Relaxed structures: KLaTi2O6

In KLaTi2O6, every La atom was replaced by Al, Sc or Bi. Each began in the structure of KLaTi2O6, and the atoms and the lattice relaxed within its symmetry.

KBiTi2O6 (Pmm2), relaxed in PBEsol (GPAW) (doubtful):
{"group": "Pmm2", "cell": {"a": 3.832, "b": 7.735, "c": 4.237}, "sites": [["Bi", "1c", 0.5, 0, 0.6948], ["K", "1d", 0.5, 0.5, 0.6023], ["O", "1a", 0, 0, 0.9942], ["O", "1b", 0, 0.5, 0.0726], ["O", "2g", 0, 0.2362, 0.5319], ["O", "2h", 0.5, 0.2291, 0.0286], ["Ti", "2g", 0, 0.2575, 0.1175]]}
